Relaxed structures: Ta2NbW3C6

In Ta2NbW3C6, one W atom in 6 (site 2 of 3) was replaced by Mo or Hf. All runs used one cell of 24 atoms, in which the atoms and the lattice relaxed.

Mo substituting for W (site 2 of 3) in Ta2NbW3C6 (Cm), 1 in 6, relaxed in r2SCAN (VASP):
24
Lattice="0 5.7161 0 -5.9651 0 -0.0044 1.497 -2.858 7.728" pbc="T T T"
W -5.934 0 -0.003
Ta -2.997 0 -0.003
W -2.948 2.858 -0.002
C -0.002 1.401 1.713
C -2.984 1.457 1.711
C -2.984 4.259 1.711
C -0.002 4.316 1.713
W -4.502 0 2.58
Nb -1.48 0 2.573
Nb -4.463 2.858 2.566
W -1.523 2.858 2.577
C -1.496 -1.489 4.292
C -4.466 -1.377 4.29
C -4.466 1.377 4.29
C -1.496 1.489 4.292
Ta -2.972 0 5.147
Mo 0.006 0 5.155
W -2.981 2.858 5.155
Ta 0.01 2.858 5.154
C -2.973 -1.452 6.865
C 0.008 -1.408 6.874
C 0.008 1.408 6.874
C -2.973 1.452 6.865
Ta 1.481 0 7.723

Mo substituting for W (site 2 of 3) in Ta2NbW3C6 (Cm), 1 in 6, relaxed in PBEsol (VASP):
24
Lattice="0 5.6975 0 -5.9211 0 -0.0047 1.4864 -2.8488 7.6748" pbc="T T T"
W -5.896 0 -0.004
Ta -2.969 0 -0.002
W -2.933 2.849 -0.003
C -0.001 1.396 1.702
C -2.962 1.452 1.701
C -2.962 4.245 1.701
C -0.001 4.301 1.702
W -4.463 0 2.561
Nb -1.472 0 2.558
Nb -4.434 2.849 2.551
W -1.505 2.849 2.558
C -1.483 -1.477 4.261
C -4.435 -1.376 4.259
C -4.435 1.376 4.259
C -1.483 1.477 4.261
Ta -2.95 0 5.111
Mo 0.005 0 5.118
W -2.959 2.849 5.118
Ta 0.009 2.849 5.117
C -2.951 -1.449 6.818
C 0.008 -1.401 6.824
C -2.951 1.449 6.818
C 0.008 1.401 6.824
Ta 1.476 0 7.672

Hf substituting for W (site 2 of 3) in Ta2NbW3C6 (Cm), 1 in 6, relaxed in r2SCAN (VASP):
24
Lattice="0 5.7246 0 -6.0108 0 0.0048 1.4964 -2.8623 7.7957" pbc="T T T"
W -5.988 0 0.013
Ta -3.022 0 0.008
W -2.998 2.862 0.04
Ta -0.01 2.862 0.055
C 0.002 1.372 1.73
C -3.004 1.462 1.726
C -3.004 4.263 1.726
C 0.002 4.353 1.73
W -4.499 0 2.579
Nb -1.512 0 2.575
Nb -4.498 2.862 2.591
W -1.525 2.862 2.598
C -1.552 -1.539 4.309
C -4.468 -1.417 4.318
C -4.468 1.417 4.318
C -1.552 1.539 4.309
Ta -3.009 0 5.166
Hf -0.054 0 5.191
W -3.005 2.862 5.191
Ta 0.026 2.862 5.198
C -3.017 -1.406 6.928
C -3.017 1.406 6.928
C 0.005 -1.457 6.99
C 0.005 1.457 6.99

Hf substituting for W (site 2 of 3) in Ta2NbW3C6 (Cm), 1 in 6, relaxed in PBEsol (VASP):
24
Lattice="0 5.7085 0 -5.9661 0 0.0026 1.4882 -2.8542 7.7392" pbc="T T T"
W -5.947 0 0.014
Ta -2.996 0 0.007
W -2.974 2.854 0.032
Ta -0.005 2.854 0.039
C 0.002 1.373 1.72
C -2.982 1.456 1.716
C -2.982 4.252 1.716
C 0.002 4.336 1.72
W -4.468 0 2.564
Nb -1.5 0 2.561
Nb -4.467 2.854 2.571
W -1.512 2.854 2.576
C -1.541 -1.531 4.272
C -4.43 -1.419 4.278
C -4.43 1.419 4.278
C -1.541 1.531 4.272
Ta -2.987 0 5.138
Hf -0.045 0 5.15
W -2.983 2.854 5.152
Ta 0.022 2.854 5.161
C 0.007 -1.451 6.943
C -2.989 -1.409 6.879
C -2.989 1.409 6.879
C 0.007 1.451 6.943
